Computed properties of ScIn3Ga4O12 (C2/m)

ScIn3Ga4O12 was modelled from InGaO3 (P63/mmc) by replacing 25% of the In by Sc in an ordered pattern.

The DFT code relaxed the cell in HSE06, with the DFT code's soft PAW datasets, plane waves to 420 eV, Gaussian smearing of 0.02 eV. That geometry also served for the hybrid HISS+SOC. A copy was also relaxed with r2SCAN.

Computing times, on virtual CPUs of a shared AMD EPYC server
Method | k-points | One run
HSE06 | 6×6×6 | 4.3 min on 12 CPUs
r2SCAN | 6×6×6 | 5 min on 2 CPUs
r2SCAN+D3(BJ) | 6×6×6 | 2.1 min on 1 CPU
HISS+SOC | 3×3×3 | 9 min on 6 CPUs
One run is the wall time to compute the 20-atom cell from scratch, at fixed geometry with those k-points, plus any analysis of its bands, orbitals and charges, which differs between methods.

HISS is a doubly range-separated hybrid on PBE, with exact exchange only at middle range.

The crystal is monoclinic (C2/m). Its primitive cell in extended XYZ format, in Å:
20
Lattice="-3.3071 0 0 0 5.7376 0.0048 1.6536 -2.8789 -11.98" pbc="T T T"
O -1.654 2.867 -9.003
O 0 0.001 -9.017
O -1.654 2.858 -2.958
O 0 -0.008 -2.972
O -1.654 -0.993 -10.958
O 0 1.945 -10.963
O 0 3.852 -1.017
O -1.654 0.914 -1.012
O 0 3.817 -4.933
O -1.654 0.953 -4.933
O -1.654 -0.958 -7.042
O 0 1.905 -7.042
Ga -1.654 -0.959 -9.003
Ga 0 1.912 -9.009
Ga 0 3.817 -2.973
Ga -1.654 0.947 -2.966
Sc 0 0 0
In -1.654 2.869 0.002
In -1.654 2.862 -5.992
In 0 -0.004 -5.983

At 0 K, PBEsol in a DFT program finds no imaginary vibration at the zone centre, though the machine-learned potential MACE-MPA-0 finds a vibration that is very soft or unstable. Its HSE06 energy of mixing from InGaO3 and ScGaO3 in the P63/mmc structure is +7 meV/atom.

Property | Method and value
Band gap (eV) | HSE06 gives 3.65, r2SCAN gives 2.58, HISS+SOC gives 4.69
Formation energy (eV/atom) | HSE06 gives −2.051, r2SCAN gives −2.212
Volume per atom (Å³) | HSE06 gives 11.36, r2SCAN gives 11.39
Harmonic-mean electron mass (m_e) | r2SCAN gives 0.263

In HSE06 the gap is indirect.